Crystal record: Zr3Ir2CuAl3 (P-62m)

Zr3Ir2CuAl3 was modelled from Zr3Ir2RhAl3 (P-62m) by replacing Rh by Cu.

r2SCAN: meta-GGA DFT (our DFT code), gave the structure
HSE06: hybrid DFT (our DFT code), at the r2SCAN geometry
PBEsol: plane-wave DFT (our DFT code), relaxed for itself
PET-MAD-S 1.6: machine-learned potential, relaxed for itself

Computing times, on virtual CPUs of a shared AMD EPYC server
Method | k-points | One run
r2SCAN (our DFT code) | 5×5×8 | 44 s on 1 CPU
r2SCAN (GPAW) | 5×5×8 | not given
PBEsol (our DFT code) | 5×5×8 | 23 s on 1 CPU
MS2 (GPAW) | 5×5×8 | not given
TM (VASP) | 5×5×8 | not given
HSE06 (our DFT code) | 5×5×8 | 2.3 min on 4 CPUs
PET-MAD-S 1.6 | n/a | under 1 s on 1 CPU
One run is the wall time to compute the 9-atom cell from scratch, at fixed geometry with those k-points, plus any analysis of its bands, orbitals and charges, which differs between methods.

HSE06 tends to make a metal's bands too wide and its moments too large, so a GGA is often nearer to measurement. The density of states is a broadened average over interpolated bands, and can be 20% or more from the value at the Fermi level itself.

The crystal is hexagonal (P-62m). Its primitive cell in extended XYZ format, in Å:
9
Lattice="7.1644 0 0 -3.5822 6.2046 0 0 0 3.4534" pbc="T T T"
Al -0.907 1.571 1.727
Al 1.814 0 1.727
Al 2.675 4.634 1.727
Zr -2.136 3.699 0
Zr 4.271 0 0
Zr 1.447 2.505 0
Cu 0 0 0
Ir 3.582 2.068 1.727
Ir 0 4.136 1.727

Formation energy (eV/atom): r2SCAN gives −0.829, PBEsol gives −0.754, PET-MAD-S 1.6 gives −0.830
Volume per atom (Å³): r2SCAN gives 17.06, PBEsol gives 16.76, PET-MAD-S 1.6 gives 17.02
Bulk modulus (GPa): PBEsol gives 163, PET-MAD-S 1.6 gives 142
Density of states at E_F (states/eV per atom): r2SCAN gives 0.33, HSE06 gives 0.24, PBEsol gives 0.36
Highest phonon at Γ (cm⁻¹): PBEsol gives 310, PET-MAD-S 1.6 gives 308

It has no band gap in r2SCAN, and the states at the Fermi level are mainly Zr d and Ir d. It has none in HSE06 either.

At 0 K, PET-MAD-S 1.6 finds no imaginary vibration in a supercell of 36 atoms.